Relaxed structures: Pd4Cu3Sn2

One point defect at a time was put into Pd4Cu3Sn2: Sn-on-Cu antisite (next to 8 Pd and 4 Sn); Pd vacancy (next to 4 Cu, 4 Pd and 4 Sn); Sn vacancy. The perfect cell has 36 atoms. Its lattice was held, and the atoms relaxed.

A neutral Sn-on-Cu antisite (next to 8 Pd and 4 Sn) in Pd4Cu3Sn2 (C2/m), 36-atom cell, relaxed in r2SCAN:
{"group": "C2/m", "cell": {"a": 16.426, "b": 8.129, "c": 8.286, "beta": 102.88}, "sites": [["Cu", "2b", 0, 0.5, 0], ["Cu", "4h", 0, 0.2439, 0.5], ["Cu", "4i", 0.2255, 0, 0.3443], ["Cu", "4i", 0.2273, 0.5, 0.348], ["Cu", "8j", 0.2237, 0.2476, 0.8467], ["Pd", "4i", 0.0512, 0.5, 0.3456], ["Pd", "4i", 0.057, 0, 0.3347], ["Pd", "4i", 0.1658, 0, 0.0174], ["Pd", "4i", 0.1677, 0.5, 0.008], ["Pd", "8j", 0.0533, 0.2526, 0.8366], ["Pd", "8j", 0.1669, 0.249, 0.5167], ["Sn", "2a", 0, 0, 0], ["Sn", "4i", 0.1147, 0, 0.6789], ["Sn", "4i", 0.1171, 0.5, 0.6788], ["Sn", "8j", 0.1214, 0.2634, 0.1885]]}

A neutral Sn-on-Cu antisite (next to 8 Pd and 4 Sn) in Pd4Cu3Sn2 (C2/m), 36-atom cell, relaxed in PBEsol:
{"group": "C2/m", "cell": {"a": 16.345, "b": 8.058, "c": 8.26, "beta": 103.28}, "sites": [["Cu", "2b", 0, 0.5, 0], ["Cu", "4h", 0, 0.2434, 0.5], ["Cu", "4i", 0.2256, 0, 0.3443], ["Cu", "4i", 0.2276, 0.5, 0.3482], ["Cu", "8j", 0.2237, 0.2473, 0.8467], ["Pd", "4i", 0.0512, 0.5, 0.3455], ["Pd", "4i", 0.0575, 0, 0.3342], ["Pd", "4i", 0.1659, 0, 0.0173], ["Pd", "4i", 0.1679, 0.5, 0.0071], ["Pd", "8j", 0.0533, 0.2529, 0.8363], ["Pd", "8j", 0.1671, 0.2488, 0.5162], ["Sn", "2a", 0, 0, 0], ["Sn", "4i", 0.1141, 0, 0.6787], ["Sn", "4i", 0.1172, 0.5, 0.6781], ["Sn", "8j", 0.1214, 0.2641, 0.188]]}

A neutral Sn-on-Cu antisite (next to 8 Pd and 4 Sn) in Pd4Cu3Sn2 (C2/m), 36-atom cell, relaxed in r2SCAN+D3(BJ)-ATM:
{"group": "C2/m", "cell": {"a": 16.37, "b": 8.102, "c": 8.263, "beta": 102.93}, "sites": [["Cu", "2b", 0, 0.5, 0], ["Cu", "4h", 0, 0.2442, 0.5], ["Cu", "4i", 0.2255, 0, 0.3442], ["Cu", "4i", 0.2272, 0.5, 0.3478], ["Cu", "8j", 0.2237, 0.2477, 0.8465], ["Pd", "4i", 0.0513, 0.5, 0.3454], ["Pd", "4i", 0.057, 0, 0.3351], ["Pd", "4i", 0.166, 0, 0.0174], ["Pd", "4i", 0.1678, 0.5, 0.0081], ["Pd", "8j", 0.0534, 0.2526, 0.8366], ["Pd", "8j", 0.167, 0.249, 0.5168], ["Sn", "2a", 0, 0, 0], ["Sn", "4i", 0.1147, 0, 0.6791], ["Sn", "4i", 0.1171, 0.5, 0.6788], ["Sn", "8j", 0.1214, 0.2632, 0.1885]]}

A neutral Pd vacancy (next to 4 Cu, 4 Pd and 4 Sn) in Pd4Cu3Sn2 (C2/m), 36-atom cell, relaxed in r2SCAN:
35
Lattice="0 -8.1287 0 8.2862 0 0.005 -1.835 -4.0643 8.0052" pbc="T T T"
Cu 4.119 -6.117 0.045
Cu 4.119 -2.012 0.045
Pd 6.734 -6.102 0.858
Pd 2.566 -4.064 0.898
Pd 6.734 -2.027 0.858
Sn 5.129 -8.129 1.82
Sn 1.102 -6.179 1.802
Sn 5.208 -4.064 1.841
Sn 1.102 -1.95 1.802
Pd -0.531 -8.129 2.633
Pd -0.455 -4.064 2.614
Pd 3.621 -6.087 2.7
Pd 3.621 -2.042 2.7
Cu 2.022 -8.129 3.62
Cu 6.185 -6.089 3.594
Cu 6.185 -2.039 3.594
Cu 2 -4.064 3.671
Cu 0.296 -10.161 4.36
Cu 4.408 -8.129 4.383
Cu 0.296 -6.096 4.36
Cu 4.427 -4.064 4.413
Pd 6.952 -8.129 5.311
Pd 6.988 -4.064 5.321
Pd 2.796 -10.165 5.379
Pd 2.796 -6.092 5.379
Sn 5.408 -10.166 6.154
Sn 1.244 -8.129 6.194
Sn 5.408 -6.091 6.154
Sn 1.239 -4.064 6.28
Pd -0.274 -10.168 7.141
Pd 3.882 -8.129 7.128
Pd -0.274 -6.09 7.141
Pd 3.844 -4.064 7.138
Cu -1.828 -8.129 7.983
Cu -1.818 -4.064 7.99

A neutral Pd vacancy (next to 4 Cu, 4 Pd and 4 Sn) in Pd4Cu3Sn2 (C2/m), 36-atom cell, relaxed in PBEsol:
35
Lattice="0 -8.0581 0 8.2604 0 -0.0226 -1.856 -4.0291 7.959" pbc="T T T"
Cu 4.107 -6.057 0.033
Cu 4.107 -2.001 0.033
Pd 6.708 -6.05 0.83
Pd 6.708 -2.009 0.83
Pd 2.545 -4.029 0.89
Sn 5.088 -8.058 1.786
Sn 1.091 -6.136 1.782
Sn 5.182 -4.029 1.811
Sn 1.091 -1.922 1.782
Pd -0.552 -8.058 2.617
Pd -0.464 -4.029 2.594
Pd 3.595 -6.029 2.678
Pd 3.595 -2.029 2.678
Cu 6.155 -6.036 3.548
Cu 6.155 -2.022 3.548
Cu 2.003 -8.058 3.594
Cu 1.979 -4.029 3.645
Cu 0.282 -10.072 4.328
Cu 4.381 -8.058 4.342
Cu 0.282 -6.044 4.328
Cu 4.398 -4.029 4.372
Pd 6.92 -8.058 5.249
Pd 2.775 -10.08 5.335
Pd 2.775 -6.037 5.335
Pd 6.961 -4.029 5.255
Sn 5.376 -10.079 6.094
Sn 5.376 -6.037 6.094
Sn 1.227 -8.058 6.152
Sn 1.217 -4.029 6.249
Pd -0.296 -10.075 7.092
Pd 3.849 -8.058 7.068
Pd -0.296 -6.042 7.092
Pd 3.814 -4.029 7.079
Cu -1.851 -8.058 7.935
Cu -1.84 -4.029 7.939

A neutral Pd vacancy (next to 4 Cu, 4 Pd and 4 Sn) in Pd4Cu3Sn2 (C2/m), 36-atom cell, relaxed in r2SCAN+D3(BJ)-ATM:
35
Lattice="0 -8.1017 0 8.2628 0 0.0015 -1.8333 -4.0509 7.9769" pbc="T T T"
Cu 4.106 -6.098 0.046
Cu 4.106 -2.003 0.046
Pd 6.715 -6.082 0.853
Pd 2.557 -4.051 0.897
Pd 6.715 -2.02 0.853
Sn 5.108 -8.102 1.81
Sn 1.1 -6.163 1.794
Sn 5.193 -4.051 1.834
Sn 1.1 -1.939 1.794
Pd -0.534 -8.102 2.625
Pd -0.452 -4.051 2.603
Pd 3.609 -6.068 2.691
Pd 3.609 -2.034 2.691
Cu 2.014 -8.102 3.604
Cu 6.165 -6.068 3.577
Cu 6.165 -2.033 3.577
Cu 1.991 -4.051 3.658
Cu 0.295 -10.128 4.344
Cu 0.295 -6.075 4.344
Cu 4.396 -8.102 4.367
Cu 4.414 -4.051 4.396
Pd 6.931 -8.102 5.288
Pd 6.968 -4.051 5.295
Pd 2.786 -10.132 5.358
Pd 2.786 -6.071 5.358
Sn 5.39 -10.132 6.127
Sn 5.39 -6.071 6.127
Sn 1.239 -8.102 6.17
Sn 1.232 -4.051 6.261
Pd -0.277 -10.133 7.114
Pd 3.866 -8.102 7.101
Pd -0.277 -6.07 7.114
Pd 3.832 -4.051 7.109
Cu -1.827 -8.102 7.953
Cu -1.814 -4.051 7.961

A neutral Sn vacancy in Pd4Cu3Sn2 (C2/m), 36-atom cell, relaxed in r2SCAN:
35
Lattice="0 -8.1287 0 8.2862 0 0.005 -1.835 -4.0643 8.0052" pbc="T T T"
Cu 4.121 -6.066 0.005
Cu 4.121 -2.063 0.005
Pd 2.608 -8.129 0.844
Pd 2.612 -4.064 0.835
Pd 6.721 -6.097 0.872
Pd 6.721 -2.032 0.872
Sn 1.074 -6.094 1.783
Sn 5.164 -4.064 1.848
Sn 1.074 -2.034 1.783
Sn 5.197 -8.129 1.854
Pd -0.478 -8.129 2.635
Pd -0.501 -4.064 2.627
Pd 3.612 -6.124 2.732
Pd 3.612 -2.005 2.732
Cu 6.191 -6.097 3.616
Cu 2.018 -4.064 3.618
Cu 6.191 -2.031 3.616
Cu 1.916 -8.129 3.853
Cu 0.312 -10.138 4.375
Cu 4.388 -8.129 4.434
Cu 0.312 -6.12 4.375
Cu 4.391 -4.064 4.423
Pd 7.067 -8.129 5.314
Pd 6.941 -4.064 5.329
Pd 2.758 -10.109 5.413
Pd 2.758 -6.148 5.413
Sn 5.399 -10.112 6.169
Sn 5.399 -6.145 6.169
Sn 1.248 -4.064 6.154
Pd -0.208 -10.096 7.058
Pd 3.775 -8.129 7.143
Pd -0.208 -6.162 7.058
Pd 3.877 -4.064 7.135
Cu -1.808 -8.129 7.952
Cu -1.795 -4.064 7.964

A neutral Sn vacancy in Pd4Cu3Sn2 (C2/m), 36-atom cell, relaxed in PBEsol:
35
Lattice="0 -8.0581 0 8.2604 0 -0.0226 -1.856 -4.0291 7.959" pbc="T T T"
Cu 4.111 -6.021 -0.005
Cu 4.111 -2.038 -0.005
Pd 2.584 -8.058 0.838
Pd 6.691 -6.042 0.847
Pd 2.608 -4.029 0.807
Pd 6.691 -2.016 0.847
Sn 5.164 -8.058 1.823
Sn 1.057 -6.035 1.76
Sn 5.135 -4.029 1.826
Sn 1.057 -2.023 1.76
Pd -0.495 -8.058 2.615
Pd -0.52 -4.029 2.619
Pd 3.579 -6.07 2.707
Pd 3.579 -1.988 2.707
Cu 6.157 -6.048 3.574
Cu 1.999 -4.029 3.587
Cu 6.157 -2.01 3.574
Cu 1.899 -8.058 3.81
Cu 0.298 -10.052 4.341
Cu 0.298 -6.065 4.341
Cu 4.362 -8.058 4.392
Cu 4.359 -4.029 4.386
Pd -1.219 -8.058 5.273
Pd 6.912 -4.029 5.27
Pd 2.739 -10.02 5.37
Pd 2.739 -6.096 5.37
Sn 5.371 -10.022 6.115
Sn 5.371 -6.094 6.115
Sn 1.232 -4.029 6.115
Pd -0.218 -10.003 7.006
Pd -0.218 -6.113 7.006
Pd 3.737 -8.058 7.089
Pd 3.847 -4.029 7.076
Cu -1.831 -8.058 7.907
Cu -1.816 -4.029 7.915

A neutral Sn vacancy in Pd4Cu3Sn2 (C2/m), 36-atom cell, relaxed in r2SCAN+D3(BJ)-ATM:
35
Lattice="0 -8.1017 0 8.2628 0 0.0015 -1.8333 -4.0509 7.9769" pbc="T T T"
Cu 4.111 -6.052 0.008
Cu 4.111 -2.05 0.008
Pd 2.596 -8.102 0.845
Pd 2.611 -4.051 0.824
Pd 6.702 -6.076 0.866
Pd 6.702 -2.026 0.866
Sn 5.181 -8.102 1.846
Sn 1.071 -6.07 1.774
Sn 5.148 -4.051 1.845
Sn 1.071 -2.031 1.774
Pd -0.477 -8.102 2.622
Pd -0.503 -4.051 2.621
Pd 3.598 -6.104 2.725
Pd 3.598 -1.998 2.725
Cu 6.17 -6.079 3.599
Cu 2.01 -4.051 3.601
Cu 6.17 -2.023 3.599
Cu 1.908 -8.102 3.834
Cu 0.31 -10.106 4.357
Cu 4.378 -8.102 4.418
Cu 0.31 -6.097 4.357
Cu 4.375 -4.051 4.41
Pd -1.21 -8.102 5.287
Pd 6.918 -4.051 5.307
Pd 2.743 -10.07 5.395
Pd 2.743 -6.133 5.395
Sn 5.381 -10.075 6.142
Sn 5.381 -6.128 6.142
Sn 1.243 -4.051 6.131
Pd -0.205 -10.059 7.028
Pd -0.205 -6.144 7.028
Pd 3.753 -8.102 7.119
Pd 3.864 -4.051 7.105
Cu -1.807 -8.102 7.924
Cu -1.793 -4.051 7.934
